Relaxed structures: YAgSn2S4

In YAgSn2S4, every Ag atom was replaced by Na, Cu or Au. Each began in the structure of YAgSn2S4, and the atoms and the lattice relaxed within its symmetry.

YNaSn2S4 (P2/m), relaxed in PBEsol (VASP):
{"group": "P2/m", "cell": {"a": 6.874, "b": 3.994, "c": 7.046, "beta": 108.4}, "sites": [["Na", "1a", 0, 0, 0], ["S", "2m", 0.265, 0, 0.7662], ["S", "2n", 0.2612, 0.5, 0.2422], ["Sn", "1f", 0, 0.5, 0.5], ["Sn", "1g", 0.5, 0, 0.5], ["Y", "1e", 0.5, 0.5, 0]]}

YCuSn2S4 (P2/m), unstable to distortion according to a learned potential, relaxed in PBEsol (VASP):
{"group": "P2/m", "cell": {"a": 6.574, "b": 3.878, "c": 7.039, "beta": 109.36}, "sites": [["Cu", "1a", 0, 0, 0], ["S", "2m", 0.2505, 0, 0.7712], ["S", "2n", 0.2248, 0.5, 0.2142], ["Sn", "1f", 0, 0.5, 0.5], ["Sn", "1g", 0.5, 0, 0.5], ["Y", "1e", 0.5, 0.5, 0]]}

YAuSn2S4 (P2/m), unstable to distortion according to a learned potential, relaxed in PBEsol (VASP):
{"group": "P2/m", "cell": {"a": 6.819, "b": 3.917, "c": 7.114, "beta": 111.49}, "sites": [["Au", "1a", 0, 0, 0], ["S", "2m", 0.2715, 0, 0.7542], ["S", "2n", 0.2354, 0.5, 0.2224], ["Sn", "1f", 0, 0.5, 0.5], ["Sn", "1g", 0.5, 0, 0.5], ["Y", "1e", 0.5, 0.5, 0]]}

YNaSn2S4 (P2/m), held on the lattice of YAgSn2S4, relaxed in r2SCAN (VASP):
{"group": "P2/m", "cell": {"a": 6.849, "b": 4.021, "c": 7.11, "beta": 109.15}, "sites": [["Na", "1a", 0, 0, 0], ["S", "2m", 0.2628, 0, 0.7659], ["S", "2n", 0.2586, 0.5, 0.2394], ["Sn", "1f", 0, 0.5, 0.5], ["Sn", "1g", 0.5, 0, 0.5], ["Y", "1e", 0.5, 0.5, 0]]}

YNaSn2S4 (P2/m), held on the lattice of YAgSn2S4, relaxed in PBEsol (VASP):
{"group": "P2/m", "cell": {"a": 6.72, "b": 3.965, "c": 7.071, "beta": 109.44}, "sites": [["Na", "1a", 0, 0, 0], ["S", "2m", 0.2631, 0, 0.7644], ["S", "2n", 0.259, 0.5, 0.2398], ["Sn", "1f", 0, 0.5, 0.5], ["Sn", "1g", 0.5, 0, 0.5], ["Y", "1e", 0.5, 0.5, 0]]}
